Relaxed structures from a DFT study of Pb on Zr's site in HfZrO4 (Cmmm)

They can include metastable forms and reference structures, such as a clean host or a free molecule. Learned potentials proposed many of the starting structures, and made any amorphous part.

A periodic cell (Hf12O48PbZr11, charge -1, net moment 1 μB), relaxed in HSE06:
72
Lattice="6.855 -6.8707 0 -6.855 -6.8707 0 0 0 -9.7154" pbc="T T T"
O 0.008 -12.414 -8.1
Zr 0.001 -10.307 -8.099
O -3.426 -9.1 -8.1
O 3.429 -8.944 -8.1
O -0.005 -8.201 -8.1
Pb -3.426 -6.873 -8.099
Zr 3.429 -6.872 -8.099
O -0.006 -5.543 -8.1
O 3.429 -4.8 -8.1
O -3.425 -4.645 -8.1
Zr 0.002 -3.436 -8.099
O 0.009 -1.33 -8.1
O -1.329 -10.321 -6.479
O 1.332 -10.294 -6.479
Hf 3.429 -10.28 -6.479
Hf 0.015 -6.872 -6.471
O 2.107 -6.872 -6.475
O 4.752 -6.872 -6.475
Hf 6.844 -6.872 -6.471
O 1.332 -3.451 -6.479
Hf 3.429 -3.465 -6.479
O -1.329 -3.423 -6.479
O -4.847 -6.871 -6.317
O -2.004 -6.872 -6.317
Zr 0.001 -10.307 -4.861
O -3.426 -8.997 -4.867
Zr -3.426 -6.873 -4.858
Zr 3.429 -6.872 -4.854
O -3.425 -4.747 -4.867
Zr 0.002 -3.436 -4.861
O -0.049 -12.404 -4.849
O 3.429 -8.967 -4.843
O 0.051 -8.211 -4.849
O 0.051 -5.533 -4.849
O 3.43 -4.778 -4.843
O -0.048 -1.34 -4.849
Hf -3.426 -10.299 -3.243
O -1.332 -10.278 -3.242
O 1.336 -10.337 -3.242
O -4.773 -6.872 -3.243
O -2.078 -6.872 -3.242
Hf 0.005 -6.872 -3.242
O 2.099 -6.872 -3.242
O 4.759 -6.872 -3.242
O -1.332 -3.466 -3.242
Hf -3.426 -3.445 -3.242
O 1.336 -3.408 -3.242
Hf -0.002 -0.002 -3.242
O -0.048 -12.404 -1.635
Zr 0.002 -10.307 -1.623
O -3.426 -8.998 -1.617
O 3.428 -8.967 -1.641
O 0.052 -8.21 -1.635
Zr -3.427 -6.872 -1.627
Zr 3.429 -6.872 -1.63
O 0.051 -5.533 -1.635
O 3.429 -4.777 -1.642
O -3.425 -4.747 -1.617
Zr 0.002 -3.436 -1.623
O -0.047 -1.34 -1.635
O -4.847 -6.872 -0.167
O -2.005 -6.873 -0.167
O -1.328 -10.321 -0.005
O 1.332 -10.294 -0.005
Hf 3.429 -10.28 -0.004
Hf 0.014 -6.871 -0.012
O 2.106 -6.872 -0.008
O 4.751 -6.873 -0.009
Hf 6.844 -6.872 -0.012
O 1.332 -3.451 -0.005
Hf 3.429 -3.464 -0.004
O -1.328 -3.423 -0.005

A periodic cell (Hf12O48PbZr11, charge -2), relaxed in HSE06:
72
Lattice="6.855 -6.8707 0 -6.855 -6.8707 0 0 0 -9.7154" pbc="T T T"
O 0.014 -12.413 -8.1
Zr 0 -10.306 -8.098
O -3.427 -9.198 -8.099
O 3.425 -8.914 -8.099
O -0.011 -8.199 -8.099
Pb -3.424 -6.872 -8.1
Zr 3.43 -6.873 -8.099
O -0.014 -5.544 -8.099
O 3.431 -4.831 -8.1
O -3.42 -4.546 -8.1
Zr 0 -3.434 -8.099
O 0.016 -1.33 -8.099
O -1.325 -10.328 -6.477
O 1.328 -10.288 -6.478
Hf 3.429 -10.268 -6.48
Hf 0.013 -6.871 -6.46
O 2.109 -6.87 -6.472
O 4.749 -6.874 -6.471
Hf 6.846 -6.871 -6.462
O 1.327 -3.46 -6.477
Hf 3.428 -3.48 -6.481
O -1.324 -3.413 -6.476
O -4.9 -6.869 -6.196
O -1.95 -6.874 -6.195
Zr 0.001 -10.307 -4.857
O -3.427 -9.012 -4.87
Zr -3.425 -6.873 -4.855
Zr 3.43 -6.873 -4.85
O -3.424 -4.732 -4.869
Zr 0.001 -3.436 -4.857
O -0.089 -12.396 -4.84
O 3.428 -8.957 -4.827
O 0.091 -8.22 -4.839
O 0.089 -5.524 -4.839
O 3.43 -4.788 -4.827
O -0.086 -1.347 -4.84
O 1.336 -10.357 -3.243
Hf -3.426 -10.295 -3.243
O -1.333 -10.259 -3.242
Hf -6.851 -6.872 -3.242
O -4.79 -6.871 -3.243
O -2.062 -6.873 -3.242
Hf -0.002 -6.872 -3.242
O 2.101 -6.871 -3.243
O 4.757 -6.873 -3.241
Hf -3.425 -3.451 -3.242
O -1.333 -3.484 -3.242
O 1.336 -3.389 -3.243
O 3.427 -8.957 -1.657
O 3.429 -4.787 -1.657
O -0.087 -12.396 -1.644
Zr 0.003 -10.306 -1.628
O -3.429 -9.013 -1.615
O 0.094 -8.22 -1.646
Zr -3.427 -6.872 -1.629
Zr 3.427 -6.873 -1.635
O 0.091 -5.524 -1.646
O -3.427 -4.733 -1.614
Zr 0.003 -3.436 -1.628
O -0.085 -1.347 -1.645
O -4.901 -6.871 -0.288
O -1.95 -6.876 -0.292
O -1.324 -10.327 -0.008
O 1.327 -10.287 -0.005
Hf 3.43 -10.266 -0.003
Hf 0.012 -6.87 -0.021
O 2.109 -6.871 -0.012
O 4.748 -6.874 -0.013
Hf 6.844 -6.871 -0.02
O 1.327 -3.46 -0.006
Hf 3.429 -3.478 -0.002
O -1.323 -3.413 -0.008

A periodic cell (Hf12O48PbZr11, charge +1, net moment 1 μB), relaxed in HSE06:
72
Lattice="6.855 -6.8707 0 -6.855 -6.8707 0 0 0 -9.7154" pbc="T T T"
Hf -6.85 -6.869 -9.713
O 4.77 -6.867 -9.702
Pb -3.311 -6.867 -8.151
O 0.014 -12.415 -8.078
Zr 0.004 -10.298 -8.104
O -3.441 -8.98 -8.091
O 3.419 -8.974 -8.109
O 0.004 -8.192 -8.109
Zr 3.381 -6.867 -8.125
O 0.006 -5.544 -8.109
O -3.443 -4.756 -8.091
O 3.417 -4.762 -8.109
Zr 0.004 -3.439 -8.104
O 0.012 -1.321 -8.078
O -1.338 -10.314 -6.486
O 1.334 -10.282 -6.484
Hf 3.426 -10.276 -6.478
O -2.065 -6.867 -6.452
Hf 0.03 -6.868 -6.488
O 2.092 -6.869 -6.479
O 4.699 -6.867 -6.487
Hf 6.688 -6.868 -6.484
O 1.334 -3.452 -6.484
Hf 3.426 -3.459 -6.477
O -1.338 -3.424 -6.486
O -4.817 -6.869 -6.415
O 0.005 -12.414 -4.886
Zr 0.001 -10.297 -4.868
O 3.427 -8.974 -4.856
O -3.449 -8.945 -4.893
O 0 -8.192 -4.859
O 0.001 -5.544 -4.859
O -3.45 -4.79 -4.893
O 3.425 -4.762 -4.856
Zr 0.001 -3.439 -4.868
O 0.003 -1.323 -4.885
Zr -3.279 -6.867 -4.764
Zr 3.399 -6.868 -4.843
O -1.341 -10.29 -3.253
Hf -6.831 -6.868 -3.255
O -4.728 -6.869 -3.264
O 4.782 -6.867 -3.266
O -1.341 -3.448 -3.253
Hf -3.436 -10.296 -3.244
O 1.332 -10.316 -3.249
Hf 3.419 -10.31 -3.244
O -2.058 -6.867 -3.189
Hf 0.056 -6.868 -3.232
O 2.118 -6.869 -3.226
O 1.332 -3.419 -3.249
O 0.01 -12.418 -1.629
Zr -0.007 -10.306 -1.629
O -3.434 -8.97 -1.625
O 3.439 -8.976 -1.639
O 0.037 -8.203 -1.633
Zr -3.469 -6.867 -1.619
Zr 3.49 -6.867 -1.63
O 0.038 -5.533 -1.633
O -3.436 -4.766 -1.625
O 3.438 -4.76 -1.639
Zr -0.007 -3.431 -1.629
O 0.008 -1.318 -1.629
O -2.023 -6.867 -0.102
O -1.337 -10.309 -0.005
O 1.332 -10.302 -0.01
Hf 3.422 -10.292 -0.021
O -4.771 -6.869 -0.009
Hf 0.044 -6.869 -0.022
O 2.121 -6.869 -0.036
O -1.337 -3.429 -0.005
O 1.332 -3.432 -0.011
Hf 3.422 -3.442 -0.021

A periodic cell (Hf12O48PbZr11, charge +2), relaxed in HSE06:
72
Lattice="6.855 -6.8707 0 -6.855 -6.8707 0 0 0 -9.7154" pbc="T T T"
O -1.391 -10.264 -9.688
O 1.314 -10.254 -9.712
O -4.698 -7.355 -9.657
Hf 0.081 -6.874 -9.703
Hf 6.767 -6.939 -9.7
O 2.138 -6.828 -9.701
O -1.366 -3.41 -9.711
O -4.071 -8.426 -8.833
O 0.055 -12.43 -8.13
Zr -0.012 -10.312 -8.095
O 3.424 -8.909 -8.078
O 0.025 -8.197 -8.09
Zr 3.465 -6.832 -8.074
O -0.033 -5.558 -8.064
O -3.477 -4.642 -8.106
O 3.427 -4.633 -8.102
Zr -0.018 -3.453 -8.101
O -0.054 -1.348 -8.073
Pb -3.166 -6.649 -7.984
O -1.392 -10.269 -6.491
O 1.316 -10.281 -6.471
Hf -6.8 -6.87 -6.48
O -4.703 -6.87 -6.501
Hf 0.106 -6.894 -6.451
O 2.169 -6.83 -6.461
O 4.798 -6.815 -6.47
O -1.353 -3.441 -6.468
O 1.354 -3.419 -6.494
Hf 3.407 -10.235 -6.446
O -1.984 -6.956 -6.339
Hf 3.404 -3.617 -6.312
O 0.044 -12.414 -4.857
O -3.457 -9.007 -4.878
O 0.058 -5.541 -4.854
O -3.455 -4.781 -4.885
Zr -0.017 -3.437 -4.857
Zr -0.01 -10.308 -4.847
O 3.432 -8.987 -4.809
O 0.066 -8.212 -4.834
Zr -3.483 -6.887 -4.826
Zr 3.506 -6.941 -4.831
O 3.428 -4.811 -4.806
O 0.035 -1.317 -4.846
O -2.069 -6.874 -3.259
O -1.365 -3.484 -3.257
Hf -3.449 -10.267 -3.219
O -1.347 -10.332 -3.235
O 1.316 -10.326 -3.222
Hf -6.826 -6.862 -3.218
O -4.716 -6.875 -3.187
Hf 0.059 -6.867 -3.241
O 2.135 -6.869 -3.24
O 4.797 -6.84 -3.214
Hf -3.456 -3.515 -3.227
O 1.321 -3.43 -3.232
O -3.38 -8.968 -1.672
O 3.427 -8.968 -1.661
Zr -3.282 -6.874 -1.669
Zr -0.025 -10.306 -1.606
O 0.007 -8.198 -1.611
Zr 3.427 -6.884 -1.64
O -0.009 -5.559 -1.623
O -3.474 -4.791 -1.553
O 3.41 -4.756 -1.632
Zr -0.044 -3.458 -1.629
O -0.036 -1.344 -1.63
O 0.091 -12.437 -1.547
Hf 3.373 -3.479 -0.098
Hf 3.404 -10.198 -0.017
O 4.763 -6.857 0
O -2.037 -6.806 -0.002
O 1.289 -3.534 -0.029

A periodic cell (Hf12O48PbZr11, charge +1, net moment 1 μB), relaxed in HSE06:
72
Lattice="6.855 -6.8707 0 -6.855 -6.8707 0 0 0 -9.7154" pbc="T T T"
O -1.396 -10.257 -9.695
O 1.302 -10.248 -9.703
O -4.727 -7.394 -9.707
Hf 6.785 -6.938 -9.698
O 2.156 -6.817 -9.691
O -4.146 -8.476 -8.906
O 0.047 -12.428 -8.124
Zr -0.023 -10.314 -8.095
O 3.427 -8.888 -8.073
O 0.006 -8.193 -8.086
Zr 3.49 -6.824 -8.073
O -0.058 -5.566 -8.066
O -3.491 -4.606 -8.103
O 3.432 -4.617 -8.105
Zr -0.026 -3.455 -8.106
O -0.065 -1.353 -8.072
Pb -3.047 -6.688 -7.978
O -1.397 -10.257 -6.49
O 1.304 -10.281 -6.474
Hf 3.399 -10.25 -6.455
Hf -6.779 -6.874 -6.469
O 2.181 -6.814 -6.467
O 4.8 -6.805 -6.466
O -1.357 -3.454 -6.468
O 1.345 -3.416 -6.499
O -4.751 -6.888 -6.402
Hf 0.117 -6.892 -6.442
Hf 3.397 -3.607 -6.313
O -1.914 -6.903 -6.153
O -3.457 -9.015 -4.877
O -3.473 -4.759 -4.874
Zr -0.025 -3.442 -4.858
O 0.008 -12.408 -4.849
Zr -0.013 -10.308 -4.846
O 3.432 -8.98 -4.81
O 0.117 -8.222 -4.829
Zr -3.487 -6.877 -4.833
Zr 3.508 -6.941 -4.831
O 0.113 -5.531 -4.841
O 3.426 -4.807 -4.814
O -0.016 -1.327 -4.834
O -1.371 -3.506 -3.256
Hf -3.456 -10.269 -3.224
O -1.348 -10.319 -3.231
O 1.311 -10.341 -3.225
Hf -6.83 -6.865 -3.217
O -4.748 -6.875 -3.194
O -2.059 -6.876 -3.228
Hf 0.047 -6.87 -3.243
O 2.143 -6.867 -3.245
O 4.79 -6.827 -3.209
Hf -3.463 -3.503 -3.222
O 1.315 -3.408 -3.236
O -3.391 -8.978 -1.691
O 3.424 -8.959 -1.657
Zr -3.314 -6.87 -1.664
Zr -0.024 -10.303 -1.607
O 0.086 -8.213 -1.625
Zr 3.419 -6.882 -1.639
O 0.053 -5.555 -1.642
O -3.497 -4.773 -1.552
O 3.401 -4.753 -1.64
Zr -0.047 -3.466 -1.632
O -0.06 -1.35 -1.632
O 0.095 -12.436 -1.542
O -1.953 -6.834 -0.181
Hf 3.358 -3.465 -0.104
Hf 3.394 -10.205 0.001
Hf 0.09 -6.876 -0.005
O 4.775 -6.848 -0.005
O 1.267 -3.583 -0.034
O -1.373 -3.416 0

A periodic cell (Hf12O48PbZr11, charge +2), relaxed in DD-RSH-CAM:
72
Lattice="6.855 -6.8707 0 -6.855 -6.8707 0 0 0 -9.7154" pbc="T T T"
O -1.384 -10.262 -9.687
O 1.312 -10.266 -9.711
O -4.693 -7.35 -9.667
Hf 0.075 -6.872 -9.704
O 4.752 -6.864 -9.712
Hf 6.755 -6.942 -9.7
O 2.137 -6.835 -9.702
O -1.357 -3.411 -9.709
O -4.067 -8.399 -8.862
O 0.048 -12.435 -8.128
Zr -0.01 -10.313 -8.095
O 3.425 -8.91 -8.078
O 0.022 -8.196 -8.088
Zr 3.452 -6.837 -8.073
O -0.016 -5.559 -8.067
O -3.464 -4.636 -8.103
O 3.424 -4.619 -8.105
Zr -0.014 -3.454 -8.098
O -0.046 -1.346 -8.072
Pb -3.182 -6.643 -7.988
O -1.381 -10.281 -6.487
O 1.314 -10.286 -6.471
Hf -6.811 -6.868 -6.479
O -4.704 -6.859 -6.494
O 2.167 -6.832 -6.459
O 4.784 -6.819 -6.473
O -1.344 -3.438 -6.468
O 1.352 -3.425 -6.489
Hf 3.41 -10.238 -6.444
Hf 0.096 -6.89 -6.448
O -1.993 -6.94 -6.349
Hf 3.408 -3.627 -6.309
O 0.033 -12.418 -4.855
O -3.449 -9.012 -4.879
O -3.448 -4.778 -4.88
Zr -0.014 -3.437 -4.854
Zr -0.003 -10.309 -4.843
O 3.431 -8.992 -4.814
O 0.06 -8.21 -4.835
Zr -3.473 -6.888 -4.825
Zr 3.504 -6.947 -4.831
O 0.053 -5.544 -4.848
O 3.431 -4.816 -4.798
O 0.03 -1.315 -4.849
O -2.07 -6.876 -3.255
O -1.356 -3.475 -3.255
Hf -3.443 -10.265 -3.219
O -1.34 -10.332 -3.234
O 1.315 -10.327 -3.22
Hf -6.826 -6.866 -3.218
O -4.711 -6.875 -3.195
Hf 0.06 -6.871 -3.239
O 2.138 -6.875 -3.238
O 4.787 -6.852 -3.213
Hf -3.451 -3.511 -3.226
O 1.322 -3.431 -3.232
O -3.377 -8.969 -1.677
O 3.424 -8.97 -1.654
Zr -3.284 -6.873 -1.673
O 0.074 -12.443 -1.551
Zr -0.022 -10.307 -1.605
O 0.005 -8.198 -1.608
Zr 3.422 -6.886 -1.638
O -0.001 -5.561 -1.624
O -3.464 -4.784 -1.559
O 3.408 -4.754 -1.629
Zr -0.039 -3.459 -1.628
O -0.034 -1.343 -1.627
Hf 3.372 -3.474 -0.104
Hf 3.408 -10.202 -0.017
O -2.043 -6.791 -0.004
O 1.289 -3.522 -0.029

A periodic cell (Hf12O48PbZr11, charge +1, net moment 1 μB), relaxed in DD-RSH-CAM:
72
Lattice="6.855 -6.8707 0 -6.855 -6.8707 0 0 0 -9.7154" pbc="T T T"
O -1.389 -10.255 -9.693
O 1.301 -10.261 -9.703
Hf 6.775 -6.944 -9.7
O 2.157 -6.827 -9.695
O -1.364 -3.416 -9.713
O -4.142 -8.449 -8.95
O 0.043 -12.435 -8.124
Zr -0.021 -10.316 -8.095
O 3.427 -8.886 -8.074
O 0.005 -8.193 -8.082
Zr 3.476 -6.827 -8.072
O -0.043 -5.567 -8.067
O -3.474 -4.598 -8.099
O 3.428 -4.6 -8.109
Zr -0.023 -3.457 -8.103
O -0.054 -1.352 -8.072
Pb -3.068 -6.681 -7.982
O -1.386 -10.273 -6.486
O 1.304 -10.285 -6.474
Hf 3.403 -10.248 -6.452
Hf -6.794 -6.873 -6.466
O 2.178 -6.818 -6.464
O 4.781 -6.811 -6.467
O -1.347 -3.447 -6.467
O 1.345 -3.422 -6.495
O -4.764 -6.876 -6.382
Hf 0.108 -6.888 -6.438
Hf 3.402 -3.614 -6.312
O -1.927 -6.888 -6.17
O -3.45 -9.021 -4.878
O -3.465 -4.754 -4.871
Zr -0.02 -3.44 -4.853
O -0.002 -12.412 -4.845
Zr -0.004 -10.31 -4.841
O 3.431 -8.984 -4.812
O 0.106 -8.219 -4.829
Zr -3.484 -6.879 -4.834
Zr 3.504 -6.947 -4.83
O 0.106 -5.534 -4.835
O 3.429 -4.812 -4.809
O -0.015 -1.325 -4.836
O -1.362 -3.496 -3.255
Hf -3.448 -10.268 -3.223
O -1.34 -10.323 -3.232
O 1.311 -10.34 -3.221
Hf -6.827 -6.869 -3.216
O -4.74 -6.871 -3.197
O -2.059 -6.876 -3.229
Hf 0.05 -6.874 -3.239
O 2.146 -6.872 -3.24
O 4.783 -6.841 -3.209
Hf -3.458 -3.503 -3.221
O 1.316 -3.413 -3.235
O -3.382 -8.978 -1.7
O 3.421 -8.962 -1.651
Zr -3.307 -6.871 -1.667
Zr -0.022 -10.304 -1.605
O 0.074 -8.213 -1.621
Zr 3.419 -6.883 -1.637
O 0.057 -5.558 -1.641
O -3.484 -4.768 -1.556
O 3.4 -4.751 -1.635
Zr -0.042 -3.468 -1.631
O -0.059 -1.351 -1.629
O 0.074 -12.442 -1.546
O -1.958 -6.821 -0.176
Hf 3.356 -3.456 -0.112
Hf 3.4 -10.207 -0.001
O -4.727 -7.391 -0.017
Hf 0.087 -6.877 -0.003
O 4.765 -6.857 0.001
O 1.267 -3.57 -0.034

A periodic cell (Hf12O48PbZr11), relaxed in DD-RSH-CAM:
72
Lattice="6.855 -6.8707 0 -6.855 -6.8707 0 0 0 -9.7154" pbc="T T T"
O -0.001 -12.417 -8.1
Zr 0 -10.307 -8.102
O -3.427 -9.005 -8.101
O 3.428 -8.979 -8.099
O 0.005 -8.199 -8.099
Pb -3.426 -6.873 -8.099
Zr 3.429 -6.872 -8.102
O 0.003 -5.545 -8.1
O 3.43 -4.765 -8.1
O -3.425 -4.74 -8.101
Zr 0.002 -3.434 -8.1
O 0 -1.327 -8.1
O -1.326 -10.312 -6.479
O 1.329 -10.304 -6.48
Hf 3.428 -10.298 -6.472
Hf 0.011 -6.871 -6.48
O 2.106 -6.871 -6.48
O 4.752 -6.873 -6.481
Hf 6.847 -6.871 -6.479
O -1.327 -3.431 -6.479
O 1.33 -3.442 -6.479
Hf 3.429 -3.448 -6.474
O -4.783 -6.871 -6.442
O -2.069 -6.872 -6.441
O -0.01 -12.415 -4.858
Zr 0.001 -10.307 -4.858
O -3.427 -8.983 -4.863
O 3.429 -8.979 -4.856
O 0.014 -8.2 -4.859
Zr 3.429 -6.872 -4.859
O 0.012 -5.544 -4.858
O -3.426 -4.762 -4.862
O 3.43 -4.765 -4.856
Zr 0.002 -3.436 -4.86
O -0.009 -1.329 -4.858
Zr -3.426 -6.874 -4.843
Hf -3.426 -10.303 -3.239
O -1.33 -10.298 -3.242
O 1.332 -10.316 -3.241
O -4.759 -6.872 -3.242
O -2.093 -6.872 -3.243
Hf 0.011 -6.873 -3.24
O 2.103 -6.872 -3.242
O 4.755 -6.873 -3.241
Hf 6.847 -6.872 -3.24
Hf -3.426 -3.442 -3.24
O -1.329 -3.445 -3.242
O 1.332 -3.429 -3.242
O -0.009 -12.414 -1.626
Zr 0.001 -10.306 -1.623
O -3.426 -8.981 -1.62
O 3.428 -8.977 -1.629
O 0.013 -8.201 -1.626
Zr -3.426 -6.873 -1.643
Zr 3.429 -6.872 -1.622
O 0.011 -5.543 -1.626
O -3.424 -4.764 -1.621
O 3.428 -4.767 -1.629
Zr 0.002 -3.436 -1.623
O -0.008 -1.33 -1.626
O -1.328 -10.312 -0.005
O 1.331 -10.304 -0.005
Hf 3.429 -10.295 -0.013
O -4.782 -6.871 -0.043
O -2.07 -6.873 -0.042
Hf 0.011 -6.871 -0.003
O 2.105 -6.872 -0.004
O 4.753 -6.873 -0.004
Hf 6.847 -6.87 -0.006
O -1.327 -3.431 -0.005
O 1.331 -3.442 -0.005
Hf 3.429 -3.449 -0.013

A periodic cell (Hf12O48PbZr11, charge -1, net moment 1 μB), relaxed in DD-RSH-CAM:
72
Lattice="6.855 -6.8707 0 -6.855 -6.8707 0 0 0 -9.7154" pbc="T T T"
O 0.008 -12.416 -8.1
Zr 0.002 -10.307 -8.1
O -3.426 -9.108 -8.1
O 3.429 -8.946 -8.1
O -0.005 -8.198 -8.1
Pb -3.426 -6.872 -8.1
Zr 3.429 -6.872 -8.1
O -0.006 -5.546 -8.1
O 3.429 -4.798 -8.1
O -3.425 -4.637 -8.1
Zr 0.002 -3.436 -8.1
O 0.009 -1.328 -8.1
O -1.324 -10.321 -6.479
O 1.327 -10.294 -6.479
Hf 3.429 -10.279 -6.476
Hf 0.013 -6.872 -6.47
O 2.11 -6.872 -6.476
O 4.748 -6.872 -6.476
Hf 6.845 -6.872 -6.47
O 1.327 -3.45 -6.479
Hf 3.429 -3.466 -6.477
O -1.323 -3.423 -6.479
O -4.841 -6.872 -6.314
O -2.01 -6.872 -6.314
Zr 0.001 -10.307 -4.859
O -3.426 -9 -4.867
Zr 3.429 -6.872 -4.855
O -3.425 -4.744 -4.867
Zr 0.001 -3.437 -4.859
O -0.047 -12.406 -4.849
O 3.429 -8.968 -4.842
O 0.049 -8.209 -4.849
Zr -3.426 -6.873 -4.85
O 0.049 -5.535 -4.849
O 3.43 -4.777 -4.842
O -0.046 -1.338 -4.849
Hf -3.426 -10.299 -3.242
O -1.328 -10.281 -3.242
O 1.332 -10.334 -3.242
O -4.773 -6.872 -3.242
O -2.079 -6.872 -3.242
Hf 0.005 -6.872 -3.242
O 2.104 -6.872 -3.242
O 4.754 -6.872 -3.242
O -1.328 -3.463 -3.242
Hf -3.426 -3.445 -3.242
O 1.331 -3.41 -3.242
Hf -0.002 -0.001 -3.242
O -0.046 -12.406 -1.635
Zr 0.002 -10.307 -1.625
O -3.426 -9 -1.617
O 3.428 -8.968 -1.642
O 0.05 -8.208 -1.635
Zr -3.426 -6.872 -1.634
Zr 3.429 -6.872 -1.629
O 0.05 -5.536 -1.635
O 3.429 -4.777 -1.642
O -3.426 -4.744 -1.617
Zr 0.002 -3.437 -1.625
O -0.046 -1.338 -1.635
O -4.841 -6.872 -0.17
O -2.01 -6.873 -0.17
O -1.324 -10.321 -0.005
O 1.327 -10.294 -0.005
Hf 3.429 -10.279 -0.007
Hf 0.013 -6.872 -0.013
O 2.11 -6.872 -0.008
O 4.748 -6.872 -0.008
Hf 6.845 -6.872 -0.014
O 1.327 -3.45 -0.005
Hf 3.429 -3.466 -0.008
O -1.323 -3.423 -0.005

A periodic cell (Hf12O48PbZr11, charge -2), relaxed in DD-RSH-CAM:
72
Lattice="6.855 -6.8707 0 -6.855 -6.8707 0 0 0 -9.7154" pbc="T T T"
O 0.017 -12.416 -8.1
Zr 0.001 -10.307 -8.1
O -3.427 -9.206 -8.1
O 3.427 -8.912 -8.099
O -0.016 -8.199 -8.099
Pb -3.424 -6.872 -8.1
Zr 3.429 -6.872 -8.1
O -0.018 -5.545 -8.1
O 3.431 -4.832 -8.1
O -3.421 -4.538 -8.1
Zr 0 -3.435 -8.1
O 0.019 -1.327 -8.1
O -1.32 -10.328 -6.478
O 1.323 -10.288 -6.478
Hf 3.428 -10.261 -6.48
Hf 0.017 -6.871 -6.461
O 2.115 -6.871 -6.471
O 4.744 -6.873 -6.471
Hf 6.842 -6.871 -6.461
O 1.323 -3.459 -6.478
Hf 3.428 -3.485 -6.481
O -1.32 -3.414 -6.477
O -4.9 -6.87 -6.188
O -1.951 -6.873 -6.186
Zr 0.001 -10.307 -4.857
O -3.426 -9.017 -4.871
O -3.424 -4.727 -4.871
Zr 0.001 -3.437 -4.857
O -0.085 -12.398 -4.839
O 3.429 -8.958 -4.827
O 0.088 -8.217 -4.84
Zr -3.425 -6.873 -4.848
Zr 3.43 -6.873 -4.849
O 0.086 -5.527 -4.839
O 3.43 -4.787 -4.827
O -0.083 -1.346 -4.839
O 1.331 -10.354 -3.243
Hf -3.426 -10.296 -3.241
O -1.328 -10.261 -3.242
Hf -6.852 -6.872 -3.241
O -4.789 -6.871 -3.242
O -2.063 -6.873 -3.242
Hf 0 -6.872 -3.241
O 2.106 -6.871 -3.243
O 4.752 -6.873 -3.242
O -1.328 -3.482 -3.241
Hf -3.426 -3.449 -3.242
O 1.331 -3.392 -3.243
O 3.428 -8.958 -1.658
O 3.429 -4.787 -1.657
O -0.084 -12.397 -1.645
Zr 0.003 -10.307 -1.627
O -3.428 -9.017 -1.613
O 0.09 -8.217 -1.645
Zr -3.427 -6.872 -1.636
Zr 3.428 -6.872 -1.635
O 0.087 -5.527 -1.645
O -3.426 -4.727 -1.613
Zr 0.003 -3.436 -1.627
O -0.083 -1.346 -1.645
O -4.9 -6.871 -0.296
O -1.951 -6.875 -0.3
O -1.32 -10.327 -0.007
O 1.323 -10.288 -0.006
Hf 3.429 -10.26 -0.003
Hf 0.017 -6.871 -0.021
O 2.115 -6.871 -0.013
O 4.743 -6.874 -0.014
Hf 6.842 -6.871 -0.023
O 1.323 -3.458 -0.006
Hf 3.429 -3.484 -0.003
O -1.32 -3.414 -0.007

A periodic cell (Hf12O48PbZr11, charge +1, net moment 1 μB), relaxed in DD-RSH-CAM:
72
Lattice="6.855 -6.8707 0 -6.855 -6.8707 0 0 0 -9.7154" pbc="T T T"
Hf -6.847 -6.869 -9.711
O 4.765 -6.867 -9.702
Pb -3.296 -6.868 -8.16
O 0.002 -12.419 -8.077
Zr 0.005 -10.3 -8.103
O -3.437 -8.973 -8.093
O 3.418 -8.978 -8.107
O 0.005 -8.19 -8.109
Zr 3.376 -6.867 -8.127
O 0.006 -5.546 -8.109
O -3.438 -4.762 -8.093
O 3.416 -4.758 -8.107
Zr 0.005 -3.437 -8.104
O 0.001 -1.318 -8.077
O -1.334 -10.312 -6.485
O 1.331 -10.29 -6.484
Hf 3.427 -10.284 -6.478
O -2.074 -6.867 -6.459
Hf 0.029 -6.868 -6.488
O 2.092 -6.869 -6.48
O 4.685 -6.867 -6.486
Hf 6.666 -6.868 -6.484
Hf 3.427 -3.451 -6.477
O -1.333 -3.426 -6.485
O 1.331 -3.445 -6.484
O -4.814 -6.869 -6.43
O -0.004 -12.418 -4.887
Zr 0.001 -10.3 -4.868
O 3.425 -8.978 -4.858
O -3.442 -8.944 -4.889
O 0 -8.19 -4.859
O 0.001 -5.546 -4.86
O -3.443 -4.791 -4.888
O 3.423 -4.758 -4.858
Zr 0.001 -3.436 -4.868
O -0.006 -1.318 -4.887
Zr -3.271 -6.867 -4.761
Zr 3.392 -6.868 -4.841
O -1.335 -10.291 -3.252
Hf -6.831 -6.868 -3.256
O -4.718 -6.868 -3.266
O 4.775 -6.867 -3.266
O -1.335 -3.446 -3.252
Hf -3.434 -10.296 -3.243
O 1.329 -10.316 -3.25
Hf 3.421 -10.31 -3.243
O -2.062 -6.867 -3.19
Hf 0.058 -6.868 -3.232
O 2.122 -6.869 -3.225
O 1.329 -3.419 -3.25
O 0.011 -12.422 -1.628
Zr -0.004 -10.307 -1.628
O -3.434 -8.972 -1.624
O 3.44 -8.979 -1.636
O 0.038 -8.201 -1.633
Zr -3.47 -6.867 -1.619
Zr 3.49 -6.867 -1.629
O 0.039 -5.535 -1.633
O -3.435 -4.765 -1.624
O 3.439 -4.757 -1.637
Zr -0.004 -3.43 -1.628
O 0.01 -1.314 -1.629
O -2.024 -6.867 -0.104
O -1.332 -10.306 -0.005
O 1.328 -10.304 -0.009
Hf 3.423 -10.293 -0.019
O -4.758 -6.869 -0.003
Hf 0.047 -6.869 -0.024
O 2.125 -6.869 -0.035
O -1.332 -3.431 -0.005
O 1.328 -3.431 -0.009
Hf 3.423 -3.441 -0.019
